Relaxed structures: HfZrTiN3

Films of HfZrTiN3 with (010) faces were cut to different thicknesses. Each has the bulk's composition, and bare surfaces. Indices refer to the conventional cell of the ordered crystal (Imm2). The in-plane lattice was held at the bulk's, and all atoms relaxed.

HfZrTiN3 (Imm2), relaxed in r2SCAN:
{"group": "Imm2", "cell": {"a": 3.16, "b": 4.466, "c": 9.474}, "sites": [["Hf", "2a", 0, 0, 0.3316], ["N", "2b", 0, 0.5, 0.0012], ["N", "2b", 0, 0.5, 0.327], ["N", "2b", 0, 0.5, 0.6715], ["Ti", "2a", 0, 0, 0.6654], ["Zr", "2a", 0, 0, 0.0032]]}

The (010) surface of HfZrTiN3 (Imm2), 4.4 Å film, relaxed in r2SCAN:
12
Lattice="3.1602 0 0 0 9.4728 0 0 0 15.2194" pbc="T T F"
N 3.158 6.369 6.365
N 3.158 0.043 6.516
Zr 1.578 4.718 6.499
Hf 1.578 7.927 6.53
N 3.158 3.061 6.557
Ti 1.578 1.564 6.718
Ti 3.158 6.301 8.501
Hf 3.158 3.191 8.689
N 1.578 4.779 8.703
N 1.578 7.797 8.662
Zr 3.158 9.454 8.72
N 1.578 1.633 8.854

The (010) surface of HfZrTiN3 (Imm2), 6.7 Å film, relaxed in r2SCAN:
18
Lattice="3.1602 0 0 0 9.4728 0 0 0 17.4387" pbc="T T F"
N 3.157 0.015 6.409
N 3.157 6.364 6.403
N 3.157 3.084 6.45
Zr 1.577 4.726 6.582
Hf 1.577 7.915 6.606
Ti 1.577 1.574 6.687
Zr 3.157 0.036 8.719
N 1.577 1.63 8.719
Hf 3.157 3.152 8.719
N 1.577 4.756 8.719
Ti 3.157 6.289 8.719
N 1.577 7.827 8.719
Ti 1.577 1.574 10.751
Hf 1.577 7.915 10.833
Zr 1.577 4.726 10.857
N 3.157 0.015 11.03
N 3.157 3.084 10.989
N 3.157 6.364 11.036

The (010) surface of HfZrTiN3 (Imm2), 8.9 Å film, relaxed in r2SCAN:
24
Lattice="3.1602 0 0 0 9.4728 0 0 0 19.6581" pbc="T T F"
N 3.157 6.364 6.419
N 3.157 0.019 6.471
N 3.157 3.071 6.478
Zr 1.576 4.704 6.526
Hf 1.576 7.921 6.583
Ti 1.576 1.584 6.711
N 1.576 4.767 8.616
N 1.576 7.819 8.649
Hf 3.157 3.151 8.746
Zr 3.157 0.037 8.786
N 1.576 1.633 8.751
Ti 3.157 6.294 8.772
Ti 1.576 1.557 10.887
Zr 1.576 4.773 10.872
N 3.157 6.37 10.907
Hf 1.576 7.887 10.912
N 3.157 0.03 11.042
N 3.157 3.083 11.009
Ti 3.157 6.32 12.948
Hf 3.157 3.185 13.076
Zr 3.157 9.44 13.132
N 1.576 1.627 13.239
N 1.576 4.755 13.187
N 1.576 7.808 13.18
